Relaxed structures: BaCr2As2

Films of BaCr2As2 with (101) faces were cut to different thicknesses. Each has the bulk's composition, and bare surfaces. Indices refer to the conventional cell of the ordered crystal (I4/mmm). The in-plane lattice was held at the bulk's, and all atoms relaxed.

BaCr2As2 (I4/mmm), spin-polarized, not the ground state, relaxed in PBEsol (VASP):
{"group": "I4/mmm", "cell": {"a": 4.005, "c": 12.886}, "sites": [["As", "4e", 0, 0, 0.3544], ["Ba", "2a", 0, 0, 0], ["Cr", "4d", 0, 0.5, 0.25]]}

The (101) surface of BaCr2As2 (I4/mmm), 3.8 Å film, spin-polarized, not the ground state, relaxed in PBEsol (VASP):
5
Lattice="4.0052 0 0 -2.0026 6.747 0 0 0 15.7109" pbc="T T F"
As 2.003 0.989 6.597
Cr 0 2.314 6.851
Ba 2.003 5.558 7.855
Cr 2.003 2.055 8.859
As 0 3.38 9.114

The (101) surface of BaCr2As2 (I4/mmm), 11.5 Å film, spin-polarized, not the ground state, relaxed in PBEsol (VASP) (doubtful):
15
Lattice="4.0052 0 0 -2.0026 6.747 0 0 0 23.3608" pbc="T T F"
As 2.003 1.07 6.552
Cr 0 2.28 6.988
Ba 2.003 5.6 7.839
Cr 2.003 1.873 8.878
As 0 3.206 9.236
As 0 6.733 10.349
Cr 0 1.291 10.708
Ba 2.003 4.369 11.68
Cr 2.003 0.7 12.652
As 0 2.005 13.012
As 0 5.532 14.125
Cr 0 0.117 14.483
Ba 2.003 3.138 15.522
Cr 0 6.458 16.373
As 0 0.92 16.809
